Mo4Rh8Co3Ru (Cm)

This crystal was built from MoRh2Co (Amm2) by replacing 25% of the Co by Ni in an ordered pattern, then replacing Ni by Ru.

How was it computed?
Structure relaxed by r2SCAN in a DFT program. Relaxed separately: the hybrid HSE06 and PBEsol.

Computing times, on virtual CPUs of a shared AMD EPYC server
Method | k-points | One run
r2SCAN | 7×7×7 | 4.2 min on 12 CPUs
PBEsol | 7×7×7 | 3.6 min on 8 CPUs
r2SCAN+rVV10 | 7×7×7 | 4.7 min on 12 CPUs
HSE06 | 7×7×7 | 7.3 min on 16 CPUs
One run is the wall time to compute the 16-atom cell from scratch, at fixed geometry with those k-points, plus any analysis of its bands, orbitals and charges, which differs between methods.

r2SCAN tends to overstate a metal's moments. HSE06 tends to make a metal's bands too wide and its moments too large, so a GGA is often nearer to measurement. The density of states is a broadened average over interpolated bands, and can be 20% or more from the value at the Fermi level itself. The spins were started parallel, and another order may lie lower.

Where are the atoms?
The crystal is monoclinic, Cm (No. 8), with a = 10.768 Å, b = 8.597 Å, c = 5.395 Å, β = 119.9°. Its sites are Ru 2a (0.2483, 0, 0.000); Co 2a (0.7473, 0, 0.000), 2a (0.2484, 0, 0.499), 2a (0.7483, 0, 0.497); Mo 2a (0.0001, 0, 0.003), 2a (0.5019, 0, 0.001), 4b (0.3313, 0.249, 0.334); Rh 2a (0.5003, 0, 0.504), 2a (0.9966, 0, 0.496), 4b (0.3339, 0.252, 0.831), 4b (0.0870, 0.251, 0.836), 4b (0.0887, 0.251, 0.336).

What does the calculation predict?
Method | Formation energy (eV/atom) | Spin moment per atom (μB) | Volume per atom (Å³) | Density of states within 0.4 eV of E_F (states/eV per atom)
r2SCAN | −0.162 | 0.27 | 13.53 | 0.63
HSE06 | −0.240 | 0.33 | 13.53 | 0.40
PBEsol | −0.190 | 0.09 | 13.20 | 0.80

It has no band gap in r2SCAN. It has none in HSE06 either. The hybrid HSE12 in a DFT program has no result, as its electronic state failed the program's own checks.

What is known of its stability?
At 0 K, the machine-learned potential MACE-MPA-0 finds no imaginary vibration in a supercell of 32 atoms.